Relaxed structures: CsRb2SbF6

In CsRb2SbF6, every Sb atom was replaced by P, As or Bi. Each began in the structure of CsRb2SbF6, and the atoms and the lattice relaxed within its symmetry.

CsRb2SbF6 (R3), relaxed in HSE06 (our DFT code):
{"group": "R3", "cell": {"a": 6.957, "c": 16.114}, "sites": [["Cs", "3a", 0, 0, 0.0037], ["F", "9b", 0.0169, 0.4189, 0.0371], ["F", "9b", 0.0554, 0.8071, 0.834], ["Rb", "3a", 0, 0, 0.2539], ["Rb", "3a", 0, 0, 0.4878], ["Sb", "3a", 0, 0, 0.752]]}

CsRb2SbF6 (R3), relaxed in mBEEF (VASP):
{"group": "R3", "cell": {"a": 6.933, "c": 16.036}, "sites": [["Cs", "3a", 0, 0, 0.0054], ["F", "9b", 0.0138, 0.4232, 0.0352], ["F", "9b", 0.0567, 0.8052, 0.8351], ["Rb", "3a", 0, 0, 0.2512], ["Rb", "3a", 0, 0, 0.4912], ["Sb", "3a", 0, 0, 0.7521]]}

CsRb2SbF6 (R3), relaxed in CAM-B3LYP (our DFT code):
{"group": "R3", "cell": {"a": 6.939, "c": 16.006}, "sites": [["Cs", "3a", 0, 0, 0.004], ["F", "9b", 0.0187, 0.4199, 0.0371], ["F", "9b", 0.0552, 0.8067, 0.8341], ["Rb", "3a", 0, 0, 0.253], ["Rb", "3a", 0, 0, 0.4881], ["Sb", "3a", 0, 0, 0.7516]]}

CsRb2SbF6 (R3), relaxed in PBEsol+D3 (SIESTA):
{"group": "R3", "cell": {"a": 6.775, "c": 15.425}, "sites": [["Cs", "3a", 0, 0, 0.0047], ["F", "9b", 0.0164, 0.4212, 0.0326], ["F", "9b", 0.0502, 0.7897, 0.8391], ["Rb", "3a", 0, 0, 0.2483], ["Rb", "3a", 0, 0, 0.4926], ["Sb", "3a", 0, 0, 0.7498]]}

CsRb2PF6 (R3), unstable to distortion according to a learned potential, relaxed in PBEsol (our DFT code) (doubtful: two programs disagree under PBEsol):
{"group": "R3", "cell": {"a": 6.806, "c": 15.259}, "sites": [["Cs", "3a", 0, 0, 0.0128], ["F", "9b", 0.018, 0.4191, 0.0357], ["F", "9b", 0.0541, 0.8309, 0.8265], ["P", "3a", 0, 0, 0.7607], ["Rb", "3a", 0, 0, 0.2567], ["Rb", "3a", 0, 0, 0.4938]]}

CsRb2PF6 (R3), unstable to distortion according to a learned potential, relaxed in r2SCAN (our DFT code) (doubtful: two programs disagree under PBEsol):
{"group": "R3", "cell": {"a": 6.912, "c": 15.035}, "sites": [["Cs", "3a", 0, 0, 0.0137], ["F", "9b", 0.0259, 0.4182, 0.0367], ["F", "9b", 0.0511, 0.8341, 0.8241], ["P", "3a", 0, 0, 0.7598], ["Rb", "3a", 0, 0, 0.2556], ["Rb", "3a", 0, 0, 0.4992]]}

CsRb2PF6 (R3), unstable to distortion according to a learned potential, relaxed in mBEEF (VASP):
{"group": "R3", "cell": {"a": 6.988, "c": 15.102}, "sites": [["Cs", "3a", 0, 0, 0.0143], ["F", "9b", 0.0247, 0.4146, 0.036], ["F", "9b", 0.0477, 0.8344, 0.8237], ["P", "3a", 0, 0, 0.7607], ["Rb", "3a", 0, 0, 0.2559], ["Rb", "3a", 0, 0, 0.5003]]}

CsRb2PF6 (R3), unstable to distortion according to a learned potential, relaxed in CAM-B3LYP (our DFT code):
{"group": "R3", "cell": {"a": 7.033, "c": 15.316}, "sites": [["Cs", "3a", 0, 0, 0.0142], ["F", "9b", 0.0298, 0.4113, 0.0375], ["F", "9b", 0.0447, 0.8345, 0.8231], ["P", "3a", 0, 0, 0.7621], ["Rb", "3a", 0, 0, 0.2595], ["Rb", "3a", 0, 0, 0.4929]]}

CsRb2AsF6 (R3), relaxed in PBEsol (our DFT code) (doubtful: two programs disagree under PBEsol):
{"group": "R3", "cell": {"a": 6.609, "c": 16.296}, "sites": [["As", "3a", 0, 0, 0.7618], ["Cs", "3a", 0, 0, 0.0056], ["F", "9b", 0.0691, 0.8075, 0.8356], ["F", "9b", 0.1073, 0.3419, 0.3651], ["Rb", "3a", 0, 0, 0.2553], ["Rb", "3a", 0, 0, 0.4858]]}

CsRb2AsF6 (R3), relaxed in r2SCAN (our DFT code) (doubtful: two programs disagree under PBEsol):
{"group": "R3", "cell": {"a": 6.724, "c": 15.798}, "sites": [["As", "3a", 0, 0, 0.7586], ["Cs", "3a", 0, 0, 0.0095], ["F", "9b", 0.0072, 0.4341, 0.0334], ["F", "9b", 0.0686, 0.8207, 0.8327], ["Rb", "3a", 0, 0, 0.2523], ["Rb", "3a", 0, 0, 0.4919]]}

CsRb2AsF6 (R3), relaxed in mBEEF (VASP):
{"group": "R3", "cell": {"a": 6.673, "c": 16.376}, "sites": [["As", "3a", 0, 0, 0.238], ["Cs", "3a", 0, 0, 0.9925], ["F", "9b", 0.0224, 0.4581, 0.9713], ["F", "9b", 0.1391, 0.7389, 0.8312], ["Rb", "3a", 0, 0, 0.507], ["Rb", "3a", 0, 0, 0.7444]]}

CsRb2AsF6 (R3), relaxed in CAM-B3LYP (our DFT code):
{"group": "R3", "cell": {"a": 6.763, "c": 16.073}, "sites": [["As", "3a", 0, 0, 0.7607], ["Cs", "3a", 0, 0, 0.0084], ["F", "9b", 0.0054, 0.4283, 0.034], ["F", "9b", 0.0639, 0.8195, 0.8326], ["Rb", "3a", 0, 0, 0.2546], ["Rb", "3a", 0, 0, 0.487]]}

CsRb2BiF6 (R3), relaxed in PBEsol (our DFT code):
{"group": "R3", "cell": {"a": 6.806, "c": 17.078}, "sites": [["Bi", "3a", 0, 0, 0.2385], ["Cs", "3a", 0, 0, 0.0064], ["F", "9b", 0.0044, 0.4224, 0.9698], ["F", "9b", 0.1, 0.7078, 0.8227], ["Rb", "3a", 0, 0, 0.5216], ["Rb", "3a", 0, 0, 0.7452]]}

CsRb2BiF6 (R3), relaxed in mBEEF (VASP):
{"group": "R3", "cell": {"a": 6.9, "c": 17.035}, "sites": [["Bi", "3a", 0, 0, 0.239], ["Cs", "3a", 0, 0, 0.001], ["F", "9b", 0.0092, 0.4305, 0.9715], ["F", "9b", 0.1018, 0.7114, 0.8241], ["Rb", "3a", 0, 0, 0.5167], ["Rb", "3a", 0, 0, 0.7459]]}

CsRb2BiF6 (R3), relaxed in CAM-B3LYP (our DFT code):
{"group": "R3", "cell": {"a": 6.866, "c": 17.214}, "sites": [["Bi", "3a", 0, 0, 0.7614], ["Cs", "3a", 0, 0, 0.9949], ["F", "9b", 0.0431, 0.7709, 0.8426], ["F", "9b", 0.0898, 0.3374, 0.3644], ["Rb", "3a", 0, 0, 0.255], ["Rb", "3a", 0, 0, 0.4783]]}

CsRb2BiF6 (R3), relaxed in PBEsol+D3 (SIESTA):
{"group": "R3", "cell": {"a": 6.781, "c": 16.166}, "sites": [["Bi", "3a", 0, 0, 0.7583], ["Cs", "3a", 0, 0, 0.9995], ["F", "9b", 0.0004, 0.4173, 0.0267], ["F", "9b", 0.0361, 0.7613, 0.8458], ["Rb", "3a", 0, 0, 0.2511], ["Rb", "3a", 0, 0, 0.4844]]}

CsRb2AsF6 (R3), held on the lattice of CsRb2SbF6, relaxed in HSE06 (our DFT code):
{"group": "R3", "cell": {"a": 6.957, "c": 16.116}, "sites": [["As", "3a", 0, 0, 0.7606], ["Cs", "3a", 0, 0, 0.0087], ["F", "9b", 0.0044, 0.4213, 0.0349], ["F", "9b", 0.059, 0.8234, 0.8313], ["Rb", "3a", 0, 0, 0.2582], ["Rb", "3a", 0, 0, 0.4846]]}

CsRb2AsF6 (R3), held on the lattice of CsRb2SbF6, relaxed in PBEsol (our DFT code):
{"group": "R3", "cell": {"a": 6.843, "c": 16.091}, "sites": [["As", "3a", 0, 0, 0.7612], ["Cs", "3a", 0, 0, 0.0058], ["F", "9b", 0.0632, 0.8149, 0.8348], ["F", "9b", 0.0974, 0.34, 0.3664], ["Rb", "3a", 0, 0, 0.2564], ["Rb", "3a", 0, 0, 0.4837]]}

CsRb2AsF6 (R3), held on the lattice of CsRb2SbF6, relaxed in r2SCAN (our DFT code):
{"group": "R3", "cell": {"a": 6.901, "c": 15.676}, "sites": [["As", "3a", 0, 0, 0.7585], ["Cs", "3a", 0, 0, 0.0099], ["F", "9b", 0.006, 0.4271, 0.0337], ["F", "9b", 0.0632, 0.8235, 0.8322], ["Rb", "3a", 0, 0, 0.2542], ["Rb", "3a", 0, 0, 0.4902]]}

CsRb2AsF6 (R3), held on the lattice of CsRb2SbF6, relaxed in mBEEF (VASP):
{"group": "R3", "cell": {"a": 6.933, "c": 16.038}, "sites": [["As", "3a", 0, 0, 0.7609], ["Cs", "3a", 0, 0, 0.0086], ["F", "9b", 0.0652, 0.817, 0.8346], ["F", "9b", 0.1089, 0.3477, 0.3637], ["Rb", "3a", 0, 0, 0.255], ["Rb", "3a", 0, 0, 0.4912]]}

CsRb2AsF6 (R3), held on the lattice of CsRb2SbF6, relaxed in CAM-B3LYP (our DFT code):
{"group": "R3", "cell": {"a": 6.94, "c": 16.006}, "sites": [["As", "3a", 0, 0, 0.7607], ["Cs", "3a", 0, 0, 0.0089], ["F", "9b", 0.0056, 0.422, 0.0347], ["F", "9b", 0.0585, 0.8226, 0.8317], ["Rb", "3a", 0, 0, 0.257], ["Rb", "3a", 0, 0, 0.4849]]}
